Relaxed structures: CdS

In CdS, every Cd atom was replaced by Be, Mg or Zn. Each began in the structure of CdS, and the atoms and the lattice relaxed within its symmetry.

MgS (F-43m), relaxed in r2SCAN+D3(BJ) (VASP):
{"group": "F-43m", "cell": {"a": 5.624}, "sites": [["Mg", "4a", 0, 0, 0], ["S", "4c", 0.25, 0.25, 0.25]]}
